Relaxed structures: MoN

In MoN, one N atom in 18 was replaced by B, S or As. All runs used one cell of 36 atoms, in which the atoms and the lattice relaxed.

MoN (P3m1), relaxed in r2SCAN:
{"group": "P3m1", "cell": {"a": 2.863, "c": 2.839}, "sites": [["Mo", "1a", 0, 0, 0.0002], ["N", "1c", "2/3", "1/3", 0.4998]]}

MoN (P3m1), relaxed in r2SCAN+D3(BJ):
{"group": "P3m1", "cell": {"a": 2.853, "c": 2.831}, "sites": [["Mo", "1a", 0, 0, 0.0002], ["N", "1c", "2/3", "1/3", 0.4998]]}

MoN (P3m1), relaxed in HSE06:
{"group": "P3m1", "cell": {"a": 2.84, "c": 2.819}, "sites": [["Mo", "1a", 0, 0, 0.0001], ["N", "1c", "2/3", "1/3", 0.4999]]}

B substituting for N in MoN (P3m1), 1 in 18, relaxed in r2SCAN:
{"group": "R3m", "cell": {"a": 8.606, "c": 17.035}, "sites": [["B", "3a", 0, 0, 0.9725], ["Mo", "9b", 0.1082, 0.5541, 0.7224], ["Mo", "9b", 0.1088, 0.5544, 0.5554], ["Mo", "9b", 0.1109, 0.2217, 0.7222], ["Mo", "9b", 0.111, 0.5555, 0.2223], ["Mo", "9b", 0.111, 0.5555, 0.0556], ["Mo", "9b", 0.1111, 0.2222, 0.2223], ["N", "3a", 0, 0, 0.1388], ["N", "3a", 0, 0, 0.3048], ["N", "3a", 0, 0, 0.4717], ["N", "3a", 0, 0, 0.6388], ["N", "3a", 0, 0, 0.806], ["N", "18c", 0.0003, 0.3323, 0.3056], ["N", "18c", 0.0015, 0.334, 0.4722]]}

B substituting for N in MoN (P3m1), 1 in 18, relaxed in PBEsol:
{"group": "R3m", "cell": {"a": 8.555, "c": 16.939}, "sites": [["B", "3a", 0, 0, 0.9724], ["Mo", "9b", 0.1078, 0.5539, 0.7226], ["Mo", "9b", 0.1083, 0.5542, 0.5553], ["Mo", "9b", 0.1109, 0.2219, 0.7222], ["Mo", "9b", 0.111, 0.5555, 0.0555], ["Mo", "9b", 0.111, 0.5555, 0.8889], ["Mo", "9b", 0.111, 0.5555, 0.2224], ["N", "3a", 0, 0, 0.1385], ["N", "3a", 0, 0, 0.3048], ["N", "3a", 0, 0, 0.4718], ["N", "3a", 0, 0, 0.6389], ["N", "3a", 0, 0, 0.8062], ["N", "18c", 0, 0.3323, 0.3055], ["N", "18c", 0.0015, 0.3339, 0.4722]]}

B substituting for N in MoN (P3m1), 1 in 18, relaxed in r2SCAN+D3(BJ):
{"group": "R3m", "cell": {"a": 8.574, "c": 16.99}, "sites": [["B", "3a", 0, 0, 0.9725], ["Mo", "9b", 0.1082, 0.5541, 0.7224], ["Mo", "9b", 0.1088, 0.5544, 0.5554], ["Mo", "9b", 0.1109, 0.2217, 0.7223], ["Mo", "9b", 0.111, 0.5555, 0.0556], ["Mo", "9b", 0.111, 0.5555, 0.2223], ["Mo", "9b", 0.1111, 0.5555, 0.8889], ["N", "3a", 0, 0, 0.1387], ["N", "3a", 0, 0, 0.3048], ["N", "3a", 0, 0, 0.4716], ["N", "3a", 0, 0, 0.6388], ["N", "3a", 0, 0, 0.806], ["N", "18c", 0.0003, 0.3323, 0.3056], ["N", "18c", 0.0015, 0.334, 0.4722]]}

B substituting for N in MoN (P3m1), 1 in 18, relaxed in HSE06:
{"group": "R3m", "cell": {"a": 8.537, "c": 16.921}, "sites": [["B", "3a", 0, 0, 0.9725], ["Mo", "9b", 0.1077, 0.5539, 0.7226], ["Mo", "9b", 0.1084, 0.5542, 0.5553], ["Mo", "9b", 0.1109, 0.5554, 0.0555], ["Mo", "9b", 0.1109, 0.2218, 0.7222], ["Mo", "9b", 0.1109, 0.5555, 0.8889], ["Mo", "9b", 0.111, 0.5555, 0.2223], ["N", "3a", 0, 0, 0.1381], ["N", "3a", 0, 0, 0.3041], ["N", "3a", 0, 0, 0.4713], ["N", "3a", 0, 0, 0.6391], ["N", "3a", 0, 0, 0.8067], ["N", "18c", 0.0001, 0.3323, 0.3057], ["N", "18c", 0.0016, 0.334, 0.4723]]}

S substituting for N in MoN (P3m1), 1 in 18, relaxed in r2SCAN:
{"group": "R3m", "cell": {"a": 8.665, "c": 17.165}, "sites": [["Mo", "9b", 0.0949, 0.5474, 0.7255], ["Mo", "9b", 0.0968, 0.5484, 0.5519], ["Mo", "9b", 0.1086, 0.5543, 0.0557], ["Mo", "9b", 0.1096, 0.5548, 0.8899], ["Mo", "9b", 0.1104, 0.2208, 0.5553], ["Mo", "9b", 0.1111, 0.2222, 0.7217], ["N", "3a", 0, 0, 0.1468], ["N", "3a", 0, 0, 0.3079], ["N", "3a", 0, 0, 0.4728], ["N", "3a", 0, 0, 0.636], ["N", "3a", 0, 0, 0.7974], ["N", "18c", 0.0012, 0.3368, 0.139], ["N", "18c", 0.0037, 0.3335, 0.3055], ["S", "3a", 0, 0, 0.9725]]}

S substituting for N in MoN (P3m1), 1 in 18, relaxed in PBEsol:
{"group": "R3m", "cell": {"a": 8.613, "c": 17.058}, "sites": [["Mo", "9b", 0.0965, 0.5483, 0.7256], ["Mo", "9b", 0.0974, 0.5487, 0.5519], ["Mo", "9b", 0.1094, 0.5547, 0.0558], ["Mo", "9b", 0.1098, 0.5549, 0.8899], ["Mo", "9b", 0.1105, 0.2211, 0.5554], ["Mo", "9b", 0.1111, 0.2221, 0.7216], ["N", "3a", 0, 0, 0.145], ["N", "3a", 0, 0, 0.3071], ["N", "3a", 0, 0, 0.4726], ["N", "3a", 0, 0, 0.6366], ["N", "3a", 0, 0, 0.7986], ["N", "18c", 0.0001, 0.3368, 0.9723], ["N", "18c", 0.0013, 0.3369, 0.139], ["S", "3a", 0, 0, 0.9722]]}

S substituting for N in MoN (P3m1), 1 in 18, relaxed in r2SCAN+D3(BJ):
{"group": "R3m", "cell": {"a": 8.632, "c": 17.121}, "sites": [["Mo", "9b", 0.0952, 0.5476, 0.7255], ["Mo", "9b", 0.0973, 0.5486, 0.5519], ["Mo", "9b", 0.1087, 0.5543, 0.0557], ["Mo", "9b", 0.1096, 0.5548, 0.8898], ["Mo", "9b", 0.1104, 0.2208, 0.5553], ["Mo", "9b", 0.1111, 0.2221, 0.7217], ["N", "3a", 0, 0, 0.1463], ["N", "3a", 0, 0, 0.3077], ["N", "3a", 0, 0, 0.4727], ["N", "3a", 0, 0, 0.6363], ["N", "3a", 0, 0, 0.798], ["N", "18c", 0.0011, 0.3368, 0.1389], ["N", "18c", 0.0036, 0.3336, 0.3055], ["S", "3a", 0, 0, 0.9726]]}

S substituting for N in MoN (P3m1), 1 in 18, relaxed in HSE06:
{"group": "R3m", "cell": {"a": 8.601, "c": 17.047}, "sites": [["Mo", "9b", 0.0926, 0.5463, 0.7254], ["Mo", "9b", 0.0969, 0.5484, 0.5521], ["Mo", "9b", 0.1072, 0.5536, 0.0555], ["Mo", "9b", 0.1087, 0.5543, 0.8897], ["Mo", "9b", 0.1105, 0.2209, 0.5553], ["Mo", "9b", 0.1107, 0.5554, 0.3885], ["N", "3a", 0, 0, 0.1492], ["N", "3a", 0, 0, 0.3095], ["N", "3a", 0, 0, 0.4735], ["N", "3a", 0, 0, 0.6364], ["N", "3a", 0, 0, 0.7978], ["N", "18c", 0.0006, 0.3369, 0.1385], ["N", "18c", 0.0037, 0.3338, 0.3049], ["S", "3a", 0, 0, 0.9735]]}

As substituting for N in MoN (P3m1), 1 in 18, relaxed in r2SCAN:
{"group": "R3m", "cell": {"a": 8.714, "c": 17.195}, "sites": [["As", "3a", 0, 0, 0.9732], ["Mo", "9b", 0.0853, 0.5426, 0.7269], ["Mo", "9b", 0.0894, 0.5447, 0.5507], ["Mo", "9b", 0.1075, 0.5537, 0.0554], ["Mo", "9b", 0.1096, 0.5548, 0.89], ["Mo", "9b", 0.1104, 0.2209, 0.5552], ["Mo", "9b", 0.111, 0.5555, 0.3882], ["N", "3a", 0, 0, 0.1499], ["N", "3a", 0, 0, 0.3091], ["N", "3a", 0, 0, 0.474], ["N", "3a", 0, 0, 0.6356], ["N", "3a", 0, 0, 0.7953], ["N", "18c", 0.0008, 0.3385, 0.9718], ["N", "18c", 0.0013, 0.3381, 0.1388]]}

As substituting for N in MoN (P3m1), 1 in 18, relaxed in PBEsol:
{"group": "R3m", "cell": {"a": 8.655, "c": 17.104}, "sites": [["As", "3a", 0, 0, 0.9729], ["Mo", "9b", 0.0869, 0.5434, 0.7271], ["Mo", "9b", 0.0904, 0.5452, 0.5504], ["Mo", "9b", 0.1085, 0.5542, 0.0555], ["Mo", "9b", 0.11, 0.555, 0.8901], ["Mo", "9b", 0.1106, 0.2212, 0.5553], ["Mo", "9b", 0.111, 0.5555, 0.3881], ["N", "3a", 0, 0, 0.1475], ["N", "3a", 0, 0, 0.3077], ["N", "3a", 0, 0, 0.4736], ["N", "3a", 0, 0, 0.6362], ["N", "3a", 0, 0, 0.7968], ["N", "18c", 0.0012, 0.3382, 0.9721], ["N", "18c", 0.0016, 0.3383, 0.1389]]}

As substituting for N in MoN (P3m1), 1 in 18, relaxed in r2SCAN+D3(BJ):
{"group": "R3m", "cell": {"a": 8.68, "c": 17.153}, "sites": [["As", "3a", 0, 0, 0.9734], ["Mo", "9b", 0.0856, 0.5428, 0.727], ["Mo", "9b", 0.0902, 0.5451, 0.5507], ["Mo", "9b", 0.1076, 0.5538, 0.0553], ["Mo", "9b", 0.1096, 0.5548, 0.8899], ["Mo", "9b", 0.1105, 0.221, 0.5553], ["Mo", "9b", 0.1111, 0.2222, 0.7216], ["N", "3a", 0, 0, 0.1493], ["N", "3a", 0, 0, 0.3089], ["N", "3a", 0, 0, 0.4741], ["N", "3a", 0, 0, 0.6363], ["N", "3a", 0, 0, 0.7964], ["N", "18c", 0.0007, 0.3382, 0.9717], ["N", "18c", 0.0012, 0.3382, 0.1387]]}

As substituting for N in MoN (P3m1), 1 in 18, relaxed in HSE06:
{"group": "R3m", "cell": {"a": 8.652, "c": 17.07}, "sites": [["As", "3a", 0, 0, 0.9742], ["Mo", "9b", 0.0831, 0.5415, 0.7269], ["Mo", "9b", 0.0896, 0.5448, 0.5509], ["Mo", "9b", 0.1059, 0.5529, 0.0551], ["Mo", "9b", 0.1083, 0.5542, 0.8895], ["Mo", "9b", 0.1107, 0.2214, 0.5552], ["Mo", "9b", 0.1111, 0.2222, 0.7218], ["N", "3a", 0, 0, 0.1523], ["N", "3a", 0, 0, 0.3114], ["N", "3a", 0, 0, 0.476], ["N", "3a", 0, 0, 0.6372], ["N", "3a", 0, 0, 0.7964], ["N", "18c", 0.0006, 0.3382, 0.9709], ["N", "18c", 0.0007, 0.3382, 0.1381]]}
